Y3ScAg6 (Amm2)

This crystal was derived from Sc2Ag3 (I4/mmm) by replacing 75% of the Sc by Y in an ordered pattern.

The DFT code relaxed the cell in r2SCAN, with the DFT code's soft PAW datasets, plane waves to 500 eV, Gaussian smearing of 0.1 eV. A copy was also relaxed with PBEsol and the machine-learned potential PET-MAD-S 1.6.

Computing times, on virtual CPUs of a shared Intel Xeon server
Method | k-points | One run
r2SCAN | 7×7×7 | 4.7 min on 1 CPU
PBEsol | 7×7×7 | 2.7 min on 1 CPU
PET-MAD-S 1.6 | n/a | under 1 s on 1 CPU
One run is the wall time to compute the 10-atom cell from scratch, at fixed geometry with those k-points, plus any analysis of its bands, orbitals and charges, which differs between methods.

The density of states is a broadened average over interpolated bands, and can be 20% or more from the value at the Fermi level itself.

The crystal is orthorhombic (Amm2). Its primitive cell in JSON:
{"lattice_angstrom": [[-3.6225, 3.6225, 0.0], [-3.6263, -3.6263, 0.0], [-1.8131, -1.8131, 8.2061]], "species": ["Y", "Y", "Y", "Sc", "Ag", "Ag", "Ag", "Ag", "Ag", "Ag"], "fractional": [[0.0, 0.6048, 0.7904], [0.5, 0.1095, 0.781], [0.5, 0.8927, 0.2146], [0.0, 0.392, 0.2161], [0.0, 0.9944, 0.0112], [0.5, 0.4942, 0.0117], [0.0, 0.7954, 0.4092], [0.5, 0.2974, 0.4053], [0.5, 0.7074, 0.5853], [0.0, 0.2123, 0.5754]]}

Formation energy (eV/atom): r2SCAN gives −0.295, PBEsol gives −0.311, PET-MAD-S 1.6 gives −0.293
Volume per atom (Å³): r2SCAN gives 21.56, PBEsol gives 20.84, PET-MAD-S 1.6 gives 21.62
Bulk modulus (GPa): PBEsol gives 85, PET-MAD-S 1.6 gives 70
Density of states within 0.4 eV of E_F (states/eV per atom): r2SCAN gives 0.61, PBEsol gives 0.67

It has no band gap in r2SCAN.

At 0 K, r2SCAN finds no imaginary vibration at the zone centre. Its r2SCAN energy of mixing from Sc2Ag3 and Y2Ag3 in the I4/mmm structure is +10 meV/atom.